Relaxed structures: Bi3S3O2

In Bi3S3O2, every O atom was replaced by Se or Te. Each began in the structure of Bi3S3O2, and the atoms and the lattice relaxed within its symmetry.

Bi3S3Se2 (I4/mmm), unstable to distortion according to a learned potential, relaxed in r2SCAN+D3(BJ) (VASP) (doubtful: this method may have relaxed the cell to another structure than the given one):
{"group": "I4/mmm", "cell": {"a": 4.418, "c": 42.56}, "sites": [["Bi", "4e", 0, 0, 0.0494], ["Bi", "4e", 0, 0, 0.2129], ["Bi", "4e", 0, 0, 0.3658], ["S", "4e", 0, 0, 0.1536], ["S", "4e", 0, 0, 0.2881], ["S", "4e", 0, 0, 0.4757], ["Se", "8g", 0, 0.5, 0.0906]]}

Bi3S3Se2 (I4/mmm), unstable to distortion according to a learned potential, relaxed in LDA (SIESTA) (doubtful: this method may have relaxed the cell to another structure than the given one):
{"group": "I4/mmm", "cell": {"a": 4.1, "c": 45.064}, "sites": [["Bi", "4e", 0, 0, 0.0336], ["Bi", "4e", 0, 0, 0.2171], ["Bi", "4e", 0, 0, 0.356], ["S", "4e", 0, 0, 0.1587], ["S", "4e", 0, 0, 0.2862], ["S", "4e", 0, 0, 0.4761], ["Se", "8g", 0, 0.5, 0.0931]]}

Bi3S3Te2 (I4/mmm), unstable to distortion according to a learned potential, relaxed in r2SCAN+D3(BJ) (VASP):
{"group": "I4/mmm", "cell": {"a": 4.272, "c": 46.911}, "sites": [["Bi", "4e", 0, 0, 0.0312], ["Bi", "4e", 0, 0, 0.2178], ["Bi", "4e", 0, 0, 0.3469], ["S", "4e", 0, 0, 0.1631], ["S", "4e", 0, 0, 0.2863], ["S", "4e", 0, 0, 0.4776], ["Te", "8g", 0, 0.5, 0.0964]]}
